Relaxed structures: GeSi5

One point defect at a time was put into GeSi5: Si vacancy (site 7 of 10); Ge interstitial. The perfect cell has 36 atoms. Its lattice was held, and the atoms relaxed.

A neutral Si vacancy (site 7 of 10) in GeSi5 (P3m1), 36-atom cell, spin-polarized, relaxed in PBE (GPAW):
{"group": "P31m", "cell": {"a": 6.733, "c": 19.265}, "sites": [["Ge", "1a", 0, 0, 0.1448], ["Ge", "1a", 0, 0, 0.4795], ["Ge", "2b", "1/3", "2/3", 0.143], ["Ge", "2b", "1/3", "2/3", 0.4843], ["Si", "1a", 0, 0, 0.0174], ["Si", "1a", 0, 0, 0.3528], ["Si", "1a", 0, 0, 0.7996], ["Si", "2b", "1/3", "2/3", 0.015], ["Si", "2b", "1/3", "2/3", 0.3557], ["Si", "2b", "1/3", "2/3", 0.6885], ["Si", "2b", "1/3", "2/3", 0.8115], ["Si", "3c", 0, 0.3121, 0.6523], ["Si", "3c", 0, 0.3271, 0.8494], ["Si", "3c", 0, 0.3287, 0.5291], ["Si", "3c", 0, 0.3305, 0.9746], ["Si", "3c", 0, 0.3348, 0.1885], ["Si", "3c", 0, 0.3352, 0.3133]]}

A neutral Ge interstitial in GeSi5 (P3m1), 36-atom cell, relaxed in PBE (GPAW):
37
Lattice="5.8307 -3.3664 0 0 6.7327 0 0 0 19.2654" pbc="T T T"
Si 5.769 -1.14 0.419
Si 3.913 2.173 0.447
Si 1.973 5.382 0.456
Ge 5.813 -1.183 2.838
Ge 3.841 2.169 2.864
Ge 1.924 5.548 2.86
Si 1.904 1.054 3.701
Si 5.804 1.057 3.688
Si 3.869 4.425 3.687
Si 1.926 1.073 6.069
Si 5.809 1.073 6.063
Si 3.873 4.434 6.062
Si 5.813 -1.171 6.839
Si 3.869 2.194 6.846
Si 1.927 5.56 6.831
Ge 5.813 -1.162 9.265
Ge 3.866 2.205 9.277
Ge 1.923 5.575 9.257
Si 1.92 1.081 10.121
Si 5.817 1.083 10.105
Si 3.864 4.457 10.103
Si 1.92 1.09 12.498
Si 5.82 1.091 12.473
Si 3.863 4.467 12.472
Si 3.881 2.222 13.229
Si 5.797 -1.147 13.271
Si 1.923 5.574 13.288
Si 3.882 2.243 15.589
Si 5.723 -1.118 15.653
Si 1.891 5.563 15.68
Si 1.911 1.17 16.309
Si 5.771 1.1 16.482
Si 3.828 4.442 16.487
Ge 3.128 0.202 18.279
Si 1.861 2.462 18.368
Si 5.806 1.072 18.858
Si 3.915 4.331 18.866
